Relaxed structures: HfZrSn2S8

One point defect at a time was put into HfZrSn2S8: Sn vacancy (site 2 of 2); Cu interstitial. The perfect cell has 24 atoms. Its lattice was held, and the atoms relaxed.

HfZrSn2S8 (P2/m), relaxed in rVV10:
{"group": "P2/m", "cell": {"a": 6.526, "b": 3.7, "c": 11.627, "beta": 91.86}, "sites": [["Hf", "1c", 0, 0, 0.5], ["S", "2m", 0.3253, 0, 0.3739], ["S", "2m", 0.3283, 0, 0.873], ["S", "2n", 0.1635, 0.5, 0.6261], ["S", "2n", 0.1649, 0.5, 0.1273], ["Sn", "1e", 0.5, 0.5, 0], ["Sn", "1h", 0.5, 0.5, 0.5], ["Zr", "1a", 0, 0, 0]]}

A neutral Sn vacancy (site 2 of 2) in HfZrSn2S8 (P2/m), 24-atom cell, spin-polarized, relaxed in r2SCAN+D3(BJ):
{"group": "C2/m", "cell": {"a": 12.782, "b": 7.288, "c": 13.301, "beta": 117.26}, "sites": [["Hf", "4f", 0.25, 0.25, 0.5], ["S", "4i", 0.0174, 0, 0.8727], ["S", "4i", 0.0273, 0.5, 0.8798], ["S", "4i", 0.2119, 0.5, 0.3623], ["S", "4i", 0.2303, 0.5, 0.6263], ["S", "8j", 0.0149, 0.2026, 0.4232], ["S", "8j", 0.2285, 0.2482, 0.1235], ["Sn", "2d", 0, 0.5, 0.5], ["Sn", "4i", 0.2454, 0, 0.9955], ["Zr", "4g", 0, 0.2519, 0]]}

A neutral Sn vacancy (site 2 of 2) in HfZrSn2S8 (P2/m), 24-atom cell, spin-polarized, relaxed in rVV10:
{"group": "C2/m", "cell": {"a": 13.052, "b": 7.401, "c": 13.147, "beta": 117.88}, "sites": [["Hf", "4f", 0.25, 0.25, 0.5], ["S", "4i", 0.013, 0, 0.8676], ["S", "4i", 0.0264, 0.5, 0.8779], ["S", "4i", 0.2094, 0.5, 0.3582], ["S", "4i", 0.2356, 0.5, 0.6303], ["S", "8j", 0.0157, 0.1959, 0.4216], ["S", "8j", 0.2278, 0.2469, 0.1275], ["Sn", "2d", 0, 0.5, 0.5], ["Sn", "4i", 0.2419, 0, 0.992], ["Zr", "4g", 0, 0.2538, 0]]}

A neutral Cu interstitial in HfZrSn2S8 (P2/m), 24-atom cell, spin-polarized, relaxed in r2SCAN+D3(BJ):
25
Lattice="0 7.2882 0 -6.3906 -3.6441 -0.0805 0.149 3.6441 11.8265" pbc="T T T"
Zr -6.378 -0.06 -0.057
Zr -6.378 3.558 -0.057
Sn -3.211 5.393 0.176
Sn -3.119 1.749 0.322
S -1.022 5.393 1.533
S -4.316 -0.086 1.567
S -0.947 1.749 1.573
S -4.316 3.585 1.567
S -5.229 1.749 4.415
S -1.989 3.558 4.523
S -5.214 5.393 4.472
S -1.989 7.228 4.523
Hf -6.245 -0.046 5.854
Sn -3.12 1.749 5.929
Hf -6.245 3.544 5.854
Sn -3.058 5.393 5.964
S -4.175 -0.068 7.377
S -0.919 1.749 7.374
S -4.175 3.567 7.377
S -0.901 5.393 7.41
Cu -0.742 9.037 9.581
S -5.14 1.749 10.384
S -5.054 5.393 10.389
S -1.975 3.536 10.458
S -1.975 7.251 10.458

A neutral Cu interstitial in HfZrSn2S8 (P2/m), 24-atom cell, spin-polarized, relaxed in rVV10:
25
Lattice="0 7.4005 0 -6.5252 -3.7003 -0.1026 0.1955 3.7003 11.6254" pbc="T T T"
Zr -6.494 -0.055 -0.091
Zr -6.494 3.608 -0.091
Sn -3.26 5.476 0.198
Sn -3.135 1.776 0.423
S -1.004 5.476 1.548
S -4.427 -0.094 1.596
S -0.896 1.776 1.617
S -4.427 3.646 1.596
S -5.371 1.776 4.241
S -5.329 5.476 4.328
S -2.011 3.625 4.37
S -2.011 7.328 4.37
Hf -6.372 -0.046 5.703
Hf -6.372 3.599 5.703
Sn -3.204 1.776 5.767
Sn -3.108 5.476 5.858
S -0.948 1.776 7.21
S -4.287 -0.062 7.261
S -4.287 3.614 7.261
S -0.887 5.476 7.31
Cu -0.679 9.177 9.412
S -5.211 1.776 10.156
S -5.095 5.476 10.177
S -1.946 3.605 10.26
S -1.946 7.348 10.26
